Orthorhombic Pb2CdSnTe4 from first principles

This crystal was built from Pb2CdSnTe4 (I4/mmm; itself made from PbTe by substitution) by rearranging the Cd and Pb atoms into a pattern of space group Cmme.

How was it computed?
The geometry is from r2SCAN (VASP, 450 eV cutoff) under symmetry constraints. Values from PBEsol (VASP) and the machine-learned potential PET-OMat-S follow a separate relaxation.

Computing times, on virtual CPUs of a shared Intel Xeon server
Method | k-points | One run
r2SCAN (VASP) | 4×4×4 | 3.2 min on 12 CPUs
PBEsol (VASP) | 4×4×4 | 2.6 min on 6 CPUs
HSE06 (VASP) | 4×4×4 | 36 min on 16 CPUs
PET-OMat-S | n/a | under 1 s on 1 CPU
One run is the wall time to compute the 16-atom cell from scratch, at fixed geometry with those k-points, plus any analysis of its bands, orbitals and charges, which differs between methods. HSE06 (VASP) takes its exact exchange from every second k-point along each axis.

The density of states is a broadened average over interpolated bands, and can be 20% or more from the value at the Fermi level itself.

Where are the atoms?
data_Pb2CdSnTe4
_symmetry_space_group_name_H-M 'Cmme'
_symmetry_Int_Tables_number 67
_cell_length_a 8.996
_cell_length_b 12.835
_cell_length_c 9.009
_cell_angle_alpha 90
_cell_angle_beta 90
_cell_angle_gamma 90
loop_
_atom_site_label
_atom_site_fract_x
_atom_site_fract_y
_atom_site_fract_z
Pb1 0 0.25 0.7469
Sn1 0 0.25 0.2543
Te1 0.25 0.25 0.5
Te2 0.25 0.25 0
Te3 0 0.0033 0.2673
Cd1 0.25 0 0.5
Pb2 0.25 0 0

What is known of its stability?
At 0 K, PET-OMat-S finds it unstable, with imaginary vibration at the zone centre (down to 38i cm⁻¹).

What does the calculation predict?
Property | r2SCAN | PBEsol | PET-OMat-S
Formation energy (eV/atom) | −0.412 | −0.315 | −0.346
Volume per atom (Å³) | 32.51 | 31.20 | 33.16
Bulk modulus (GPa) | n/a | n/a | 40
Density of states within 0.4 eV of E_F (states/eV per atom) | 0.08 | 0.13 | n/a

It has no band gap in r2SCAN. It has none in HSE06 either.